Relaxed structures: In3P2As

In In3P2As, every In atom was replaced by Al or Ga. Each began in the structure of In3P2As, and the atoms and the lattice relaxed within its symmetry.

Ga3P2As (Cc), held on the lattice of In3P2As, relaxed in PBEsol (VASP):
{"group": "Cc", "cell": {"a": 7.285, "b": 12.621, "c": 7.282, "beta": 109.44}, "sites": [["As", "4a", 0.208, 0.4159, 0.3748], ["Ga", "4a", 0.0771, 0.4117, 0.9942], ["Ga", "4a", 0.0807, 0.2456, 0.5026], ["Ga", "4a", 0.092, 0.0833, 0.0029], ["P", "4a", 0.2081, 0.2485, 0.8752], ["P", "4a", 0.209, 0.0831, 0.3752]]}
